Orthorhombic HfNb2Sb from first principles

The starting structure is a calculated one from the Alexandria database (agm005781737).

How was it computed?
Our DFT code relaxed the cell in r2SCAN, with our DFT code's soft PAW datasets, plane waves to 500 eV, Gaussian smearing of 0.1 eV. A copy was also relaxed with PBEsol (our DFT code), the machine-learned potential PET-OMat-S and the hybrid HSE06 (our DFT code).

Computing times, on virtual CPUs of a shared AMD EPYC server
Method | k-points | One run
r2SCAN (our DFT code) | 10×8×8 | 63 s on 2 CPUs
r2SCAN (VASP) | 10×8×8 | not given
PBEsol (our DFT code) | 10×8×8 | 77 s on 1 CPU
r2SCAN+SOC (our DFT code) | 10×8×8 | 2.6 min on 12 CPUs
MS0 (VASP) | 10×8×8 | not given
HSE06 (our DFT code) | 10×8×8 | 3.1 min on 16 CPUs
PET-OMat-S | n/a | under 1 s on 1 CPU
One run is the wall time to compute the 8-atom cell from scratch, at fixed geometry with those k-points, plus any analysis of its bands, orbitals and charges, which differs between methods.

HSE06 tends to make a metal's bands too wide and its moments too large, so a GGA is often nearer to measurement. The density of states is a broadened average over interpolated bands, and can be 20% or more from the value at the Fermi level itself. The k-mesh alone can make changes of about 3% in the density of states, so its trend here is hardly resolved.

Where are the atoms?
The crystal is orthorhombic (Cmcm). Its primitive cell in fractional coordinates:
a, b, c = 3.608, 4.401, 10.341 Å; α, β, γ = 77.71°, 90°, 90°
Nb 0.75 0.4441 0.1118
Nb 0.25 0.5559 0.8882
Nb 0.75 0.0602 0.8796
Nb 0.25 0.9398 0.1204
Sb 0.75 0.6627 0.6745
Sb 0.25 0.3373 0.3255
Hf 0.75 0.8063 0.3873
Hf 0.25 0.1937 0.6127

What does the calculation predict?
Property | Method and value
Formation energy (eV/atom) | r2SCAN gives −0.341, PBEsol gives −0.314, PET-OMat-S gives −0.271, HSE06 gives −0.402
Bulk modulus (GPa) | PBEsol gives 154
Density of states within 0.4 eV of E_F (states/eV per atom) | r2SCAN gives 0.66, PBEsol gives 0.72, HSE06 gives 0.50
Shear modulus (GPa) | PBEsol gives 45

What is known of its stability?
At 0 K, PBEsol finds no imaginary vibration at the zone centre, though PET-OMat-S finds it unstable against strain.